Relaxed structures: LaB3O6

In LaB3O6, one B atom in 12 (3-fold site) was replaced by Al or In. All runs used one cell of 40 atoms, in which the atoms and the lattice relaxed.

LaB3O6 (C2/c), relaxed in HSE06:
{"group": "C2/c", "cell": {"a": 9.973, "b": 8.169, "c": 6.535, "beta": 127.43}, "sites": [["B", "4e", 0, 0.2227, 0.25], ["B", "8f", 0.2277, 0.4302, 0.5808], ["La", "4e", 0, 0.2016, 0.75], ["O", "8f", 0.1028, 0.3137, 0.4891], ["O", "8f", 0.1053, 0.1157, 0.2162], ["O", "8f", 0.2037, 0.4163, 0.9983]]}

LaB3O6 (C2/c), relaxed in r2SCAN:
{"group": "C2/c", "cell": {"a": 9.942, "b": 8.178, "c": 6.514, "beta": 127.09}, "sites": [["B", "4e", 0, 0.2216, 0.25], ["B", "8f", 0.2264, 0.4304, 0.58], ["La", "4e", 0, 0.1994, 0.75], ["O", "8f", 0.1029, 0.3123, 0.4893], ["O", "8f", 0.1062, 0.1141, 0.2163], ["O", "8f", 0.2012, 0.4162, 0.9958]]}

LaB3O6 (C2/c), relaxed in r2SCAN+D4:
{"group": "C2/c", "cell": {"a": 9.905, "b": 8.161, "c": 6.486, "beta": 126.93}, "sites": [["B", "4e", 0, 0.2212, 0.25], ["B", "8f", 0.2259, 0.4307, 0.58], ["La", "4e", 0, 0.1986, 0.75], ["O", "8f", 0.1028, 0.3119, 0.4896], ["O", "8f", 0.1064, 0.1135, 0.216], ["O", "8f", 0.2004, 0.4159, 0.9953]]}

LaB3O6 (C2/c), relaxed in HISS:
{"group": "C2/c", "cell": {"a": 9.928, "b": 8.153, "c": 6.494, "beta": 127.26}, "sites": [["B", "4e", 0, 0.2222, 0.25], ["B", "8f", 0.2272, 0.4301, 0.581], ["La", "4e", 0, 0.2008, 0.75], ["O", "8f", 0.103, 0.3132, 0.4891], ["O", "8f", 0.1057, 0.1155, 0.2166], ["O", "8f", 0.2031, 0.4168, 0.9977]]}

Al substituting for B (3-fold site) in LaB3O6 (C2/c), 1 in 12, relaxed in r2SCAN+D4:
40
Lattice="1.1067 -4.0848 5.2123 1.0706 4.1382 5.2614 -9.9535 0.0443 -0.0576" pbc="T T T"
Al -3.425 -0.469 0.765
O -2.008 -0.894 1.679
O -4.686 -0.449 2.045
B -8.817 -0.518 2.159
O -5.894 1.569 2.516
O -7.899 -1.454 2.637
O -8.952 0.721 2.622
B -4.948 0.634 2.832
O -1.755 0.988 3.772
B -7.838 -2.247 3.853
La -2.778 -1.598 3.946
B -3 1.766 3.901
La -7.934 2.518 3.918
O -4.181 0.761 3.972
B -5.783 -3.489 4.734
B -0.866 0.69 4.846
O -7.778 -1.531 5.118
O -3.086 2.433 5.125
O -4.929 -2.51 5.242
O -6.932 0.726 5.215
O -5.906 3.472 5.194
O -1.815 -3.111 5.262
O -0.87 -0.563 5.287
O -0.048 1.705 5.31
B -6.96 -0.543 5.618
O -8.563 3.217 6.341
O -3.71 -0.841 6.362
La 0.132 -2.416 6.525
B -4.874 -1.755 6.48
La -4.951 1.59 6.457
B 0.159 2.36 6.615
O -6.069 -0.895 6.659
B -2.826 -0.509 7.432
O 1.222 -0.693 7.838
O 0.287 1.517 7.793
O -2.009 -1.538 7.888
O -2.86 0.753 7.859
B 1.153 0.569 8.264
O -5.553 1.05 8.926
O -7.926 0.982 9.259
